Crystal record: Cd4HgS4Te (I-4m2)

This crystal was built from Cd4ZnS4Te (I-4m2; itself made from Cd5S4Te by substitution) by replacing Zn by Hg.

Structure relaxed by r2SCAN in our DFT code. Also run on that structure: the hybrid HSE06 (our DFT code).

Computing times, on virtual CPUs of a shared AMD EPYC server
Method | k-points | One run
r2SCAN (our DFT code) | 6×6×6 | 85 s on 1 CPU
r2SCAN+D3(BJ)-ATM (our DFT code) | 6×6×6 | 82 s on 1 CPU
mTASK (VASP) | 6×6×6 | not given
HSE06 (our DFT code) | 3×3×3 | 58 s on 2 CPUs
HISS (our DFT code) | 3×3×3 | 57 s on 2 CPUs
One run is the wall time to compute the 10-atom cell from scratch, at fixed geometry with those k-points, plus any analysis of its bands, orbitals and charges, which differs between methods.

Spin-orbit coupling is left out of the properties listed below, though the crystal holds Hg and Te. The formation energy's elemental references include the S8 molecule. For the thermal conductivity, force constants were fitted to randomly displaced supercells, with k-meshes of their own, for the phonons' Boltzmann equation with three-phonon, four-phonon and isotope scattering. The crystal is perfect, ordered and at its 0 K volume, and conduction and scattering by electrons are left out. With r2SCAN or PBEsol, half of about 90 measured crystals came within a fifth and nine in ten within a factor of 2, not counting the softest and most anharmonic, for which no value is given. Heat that tunnels between modes is added, by Wigner's formula. A random alloy can conduct several times less than an ordered one, and tens of times less if its masses differ widely. A learned potential lacks long-range dipole forces, and is typically 10 to 25% from DFT.

The crystal is tetragonal (I-4m2). Its primitive cell in JSON:
{"lattice_angstrom": [[0.0, -4.2835, 0.0], [-4.2835, 0.0, 0.0], [2.1418, -2.1418, -14.8766]], "species": ["S", "S", "S", "S", "Hg", "Cd", "Cd", "Cd", "Cd", "Te"], "fractional": [[0.1422, 0.3578, 0.7156], [0.5482, 0.9518, 0.9036], [0.9518, 0.5482, 0.0964], [0.3578, 0.1422, 0.2844], [0.0, 0.0, 0.0], [0.8102, 0.1898, 0.3797], [0.1898, 0.8102, 0.6203], [0.595, 0.405, 0.81], [0.405, 0.595, 0.19], [0.75, 0.75, 0.5]]}

Band gap (eV): r2SCAN gives 0.64, HSE06 gives 1.09
Formation energy (eV/atom): r2SCAN gives −0.632
Volume per atom (Å³): r2SCAN gives 27.30
Mean lattice thermal conductivity at 300 K (W/(m K)): r2SCAN gives 2.08

In r2SCAN the conduction edge is mainly Cd s and S s. Local-orbital PBEsol in the program CP2K disagrees on the band gap, giving 0.14 eV. mTASK in the program VASP disagrees on the band gap, giving 1.55 eV.

At 0 K, r2SCAN finds no imaginary vibration at the zone centre.